Relaxed structures: GeSn2N4

In GeSn2N4, every Ge atom was replaced by C or Hf. Each began in the structure of GeSn2N4, and the atoms and the lattice relaxed within its symmetry.

CSn2N4 (Pm), unstable to distortion according to a learned potential, relaxed in PBE (VASP):
{"group": "Pm", "cell": {"a": 7.755, "b": 3.304, "c": 7.762, "beta": 112.41}, "sites": [["C", "1b", 0.188, 0.5, 0.458], ["C", "1b", 0.1942, 0.5, 0.7811], ["N", "1a", 0.05, 0, 0.4168], ["N", "1a", 0.3113, 0, 0.9239], ["N", "1a", 0.6178, 0, 0.6409], ["N", "1a", 0.656, 0, 0.3125], ["N", "1b", 0.0111, 0.5, 0.7402], ["N", "1b", 0.271, 0.5, 0.3332], ["N", "1b", 0.2775, 0.5, 0.6515], ["N", "1b", 0.7986, 0.5, 0.0082], ["Sn", "1a", 0.373, 0, 0.2227], ["Sn", "1a", 0.821, 0, 0.1637], ["Sn", "1a", 0.8608, 0, 0.5831], ["Sn", "1b", 0.5696, 0.5, 0.7641]]}

HfSn2N4 (Pm), relaxed in PBE (VASP):
{"group": "Pm", "cell": {"a": 8.538, "b": 3.496, "c": 8.781, "beta": 117.13}, "sites": [["Hf", "1b", 0.2795, 0.5, 0.4202], ["Hf", "1b", 0.5597, 0.5, 0.8483], ["N", "1a", 0.3412, 0, 0.3381], ["N", "1a", 0.6623, 0, 0.9777], ["N", "1a", 0.6939, 0, 0.3378], ["N", "1a", 0.9968, 0, 0.7414], ["N", "1b", 0.0071, 0.5, 0.2791], ["N", "1b", 0.3028, 0.5, 0.6614], ["N", "1b", 0.3682, 0.5, 0.0101], ["N", "1b", 0.6293, 0.5, 0.6443], ["Sn", "1a", 0.4354, 0, 0.1591], ["Sn", "1a", 0.7234, 0, 0.5832], ["Sn", "1a", 0.8626, 0, 0.2294], ["Sn", "1b", 0.1378, 0.5, 0.7698]]}

HfSn2N4 (Pm), held on the lattice of GeSn2N4, relaxed in PBE (VASP):
{"group": "Pm", "cell": {"a": 8.575, "b": 3.342, "c": 8.618, "beta": 119.07}, "sites": [["Hf", "1b", 0.4575, 0.5, 0.1543], ["Hf", "1b", 0.8693, 0.5, 0.234], ["N", "1a", 0.0092, 0, 0.2693], ["N", "1a", 0.2871, 0, 0.6471], ["N", "1a", 0.3605, 0, 0.0063], ["N", "1a", 0.6201, 0, 0.6445], ["N", "1b", 0.357, 0.5, 0.3258], ["N", "1b", 0.6453, 0.5, 0.992], ["N", "1b", 0.7191, 0.5, 0.3551], ["N", "1b", 0.995, 0.5, 0.7663], ["Sn", "1a", 0.13, 0, 0.7643], ["Sn", "1a", 0.2835, 0, 0.4085], ["Sn", "1a", 0.5437, 0, 0.8417], ["Sn", "1b", 0.7227, 0.5, 0.5908]]}
